Relaxed structures: FeIr3

In FeIr3, a fraction x of the Fe atoms was replaced by Cr. Every composition used one cell of 12 atoms with 3 of these sites, and the atoms and the lattice relaxed.

FeIr3 (R-3m), spin-polarized, relaxed in r2SCAN (our DFT code):
{"group": "R-3m", "cell": {"a": 5.39, "c": 6.598}, "sites": [["Fe", "3a", 0, 0, 0], ["Ir", "9e", 0, 0.5, 0]]}

FeIr3 (R-3m), spin-polarized, relaxed in PBEsol (our DFT code):
{"group": "R-3m", "cell": {"a": 5.3, "c": 6.489}, "sites": [["Fe", "3a", 0, 0, 0], ["Ir", "9e", 0, 0.5, 0]]}

FeIr3 (R-3m), spin-polarized, relaxed in TM (VASP):
{"group": "R-3m", "cell": {"a": 5.359, "c": 6.562}, "sites": [["Fe", "3a", 0, 0, 0], ["Ir", "9e", 0, 0.5, 0]]}

FeIr3 (R-3m), spin-polarized, relaxed in HSE06 (our DFT code):
{"group": "R-3m", "cell": {"a": 5.391, "c": 6.6}, "sites": [["Fe", "3a", 0, 0, 0], ["Ir", "9e", 0, 0.5, 0]]}

CrFe2Ir9 (P-3m1), spin-polarized, relaxed in PBEsol (our DFT code):
{"group": "P-3m1", "cell": {"a": 5.334, "c": 6.537}, "sites": [["Cr", "1a", 0, 0, 0], ["Fe", "2d", "1/3", "2/3", 0.6684], ["Ir", "3e", 0, 0.5, 0], ["Ir", "6i", 0.1662, 0.3324, 0.3324]]}

CrFe2Ir9 (P-3m1), spin-polarized, relaxed in TM (VASP):
{"group": "P-3m1", "cell": {"a": 5.354, "c": 6.552}, "sites": [["Cr", "1a", 0, 0, 0], ["Fe", "2d", "1/3", "2/3", 0.6668], ["Ir", "3e", 0, 0.5, 0], ["Ir", "6i", 0.166, 0.3321, 0.332]]}

CrFe2Ir9 (P-3m1), spin-polarized, relaxed in HSE06 (our DFT code):
{"group": "P-3m1", "cell": {"a": 5.389, "c": 6.58}, "sites": [["Cr", "1a", 0, 0, 0], ["Fe", "2d", "1/3", "2/3", 0.6663], ["Ir", "3e", 0, 0.5, 0], ["Ir", "6i", 0.1659, 0.3319, 0.3316]]}

Cr2FeIr9 (P-3m1), spin-polarized, relaxed in PBEsol (our DFT code):
{"group": "P-3m1", "cell": {"a": 5.337, "c": 6.538}, "sites": [["Cr", "2d", "1/3", "2/3", 0.1614], ["Fe", "1b", 0, 0, 0.5], ["Ir", "3f", 0, 0.5, 0.5], ["Ir", "6i", 0.1671, 0.3343, 0.8341]]}

CrIr3 (R-3m), spin-polarized, relaxed in r2SCAN (our DFT code):
{"group": "R-3m", "cell": {"a": 5.382, "c": 6.593}, "sites": [["Cr", "3a", 0, 0, 0], ["Ir", "9e", 0, 0.5, 0]]}

CrIr3 (started in R-3m), spin-polarized, relaxed in PBEsol (our DFT code):
{"group": "Pm-3m", "cell": {"a": 3.776}, "sites": [["Cr", "1a", 0, 0, 0], ["Ir", "3c", 0, 0.5, 0.5]]}
